Relaxed structures: BaLaAgS3

In BaLaAgS3, one S atom in 18 (5-fold site) was replaced by Cl or Se. All runs used one cell of 36 atoms, in which the atoms and the lattice relaxed.

Cl substituting for S (5-fold site) in BaLaAgS3 (Cmcm), 1 in 18, relaxed in r2SCAN:
36
Lattice="6.3813 6.924 0.135 -6.3813 6.924 0.135 0 0.2117 10.812" pbc="T T T"
La 2.127 6.908 0.134
Cl -4.254 5.005 0.872
S -0.028 5.062 0.887
S 4.282 5.062 0.887
S -0.01 1.156 2.68
S -2.117 8.08 2.815
S 2.127 8.117 2.82
Ba 2.127 3.535 2.882
Ag 0.023 6.631 2.854
Ag 4.231 6.631 2.854
Ba -2.082 3.493 3.009
Ag -4.254 6.787 2.98
Ba -0.045 10.417 3.144
S -4.254 5.097 4.837
S 0.006 5.112 4.892
S 4.248 5.112 4.892
La 2.127 7.014 5.529
La -2.119 7.015 5.562
La -0.008 13.939 5.697
S -4.254 8.91 6.195
S -0.01 8.927 6.173
S 4.264 8.927 6.173
Ba 0.01 3.617 8.017
Ba 2.127 10.508 8.07
S 2.127 5.967 8.247
Ag 0.003 7.414 8.218
Ag 4.251 7.414 8.218
Ba -2.137 10.541 8.152
S -2.132 5.955 8.275
Ag -4.254 7.414 8.252
S 0.005 12.879 8.41
S -4.254 8.983 10.223
S 0.016 9.02 10.169
S 4.238 9.02 10.169
La -2.04 7.217 10.915
La 6.294 7.217 10.915

Cl substituting for S (5-fold site) in BaLaAgS3 (Cmcm), 1 in 18, relaxed in PBEsol:
36
Lattice="6.2753 6.8043 0.1608 -6.2753 6.8043 0.1608 0 0.2512 10.6655" pbc="T T T"
La 2.092 6.786 0.16
Cl -4.184 4.918 0.907
S -0.029 4.963 0.922
S 4.212 4.963 0.922
S -0.009 1.157 2.642
Ag 0.018 6.536 2.844
Ag 4.165 6.536 2.844
S -2.083 7.961 2.803
S 2.092 7.994 2.804
Ba 2.092 3.492 2.893
Ba -2.048 3.451 2.999
Ag -4.184 6.672 2.962
Ba -0.043 10.255 3.16
S -4.184 5.01 4.803
S 0.006 5.028 4.85
S 4.177 5.028 4.85
La -2.084 6.913 5.514
La 2.092 6.918 5.483
La -0.007 13.718 5.675
S -4.184 8.798 6.139
S -0.011 8.813 6.121
S 4.195 8.813 6.121
Ba 0.009 3.579 7.894
Ba 2.092 10.353 7.984
Ag 0.001 7.313 8.133
Ag 4.183 7.313 8.133
Ba -2.101 10.384 8.054
S -2.096 5.877 8.196
S 2.092 5.889 8.165
Ag -4.184 7.311 8.163
S 0.004 12.681 8.357
S 0.016 8.916 10.042
S 4.168 8.916 10.042
S -4.184 8.889 10.085
La -2.015 7.132 10.796
La 6.198 7.132 10.796

Se substituting for S (5-fold site) in BaLaAgS3 (Cmcm), 1 in 18, relaxed in r2SCAN:
36
Lattice="6.4 6.9168 0.061 -6.4 6.9168 0.061 0 0.0955 10.8072" pbc="T T T"
La 2.133 6.929 0.061
Se -4.267 4.914 0.721
S 0.008 5.048 0.767
S 4.259 5.048 0.767
S 0.006 1.125 2.698
Ba 2.133 3.458 2.763
Ag -4.267 6.564 2.763
Ag 0 6.574 2.771
Ag 4.267 6.574 2.771
S -2.14 8.042 2.759
S 2.133 8.046 2.767
Ba -2.114 3.439 2.864
Ba -0.019 10.356 2.925
S -4.267 5.08 4.824
S 0.002 5.075 4.814
S 4.265 5.075 4.814
La 0.003 0.055 5.407
La -2.136 6.972 5.468
La 2.133 6.961 5.463
S -4.267 8.861 6.126
S 0 8.863 6.113
S 4.267 8.863 6.113
Ba 0.001 3.565 8.077
Ag 0.006 7.354 8.149
Ag 4.261 7.354 8.149
Ba -2.134 10.482 8.138
Ba 2.133 10.487 8.123
S -2.128 5.89 8.165
S 2.133 5.883 8.169
Ag -4.267 7.356 8.167
S -0.005 12.807 8.226
S 0.004 8.895 10.141
S 4.262 8.895 10.141
S -4.267 8.891 10.168
La -2.103 7.038 10.858
La 6.37 7.038 10.858

Se substituting for S (5-fold site) in BaLaAgS3 (Cmcm), 1 in 18, relaxed in PBEsol:
36
Lattice="6.2989 6.7866 0.0552 -6.2989 6.7866 0.0552 0 0.086 10.6487" pbc="T T T"
La 2.1 6.798 0.055
Se -4.199 4.793 0.7
S 0.006 4.929 0.754
S 4.194 4.929 0.754
S 0.007 1.102 2.658
Ba 2.1 3.39 2.719
Ag -4.199 6.435 2.717
Ag 0 6.448 2.725
Ag 4.199 6.448 2.725
S -2.107 7.889 2.713
S 2.1 7.897 2.721
Ba -2.079 3.371 2.814
Ba -0.021 10.158 2.869
S -4.199 4.958 4.74
S 0.003 4.955 4.732
S 4.196 4.955 4.732
La 0.003 0.049 5.328
La -2.102 6.836 5.383
La 2.1 6.828 5.378
S -4.199 8.712 6.039
S -0.001 8.714 6.026
S 4.2 8.714 6.026
Ba 0.001 3.493 7.96
S -2.095 5.771 8.043
S 2.1 5.765 8.046
Ag -4.199 7.214 8.044
Ag 0.005 7.212 8.026
Ag 4.195 7.212 8.026
Ba -2.1 10.279 8.015
Ba 2.1 10.284 7.996
S -0.004 12.558 8.098
S -4.199 8.741 10.012
S 0.007 8.745 9.986
S 4.192 8.745 9.986
La -2.071 6.899 10.694
La 6.27 6.899 10.694
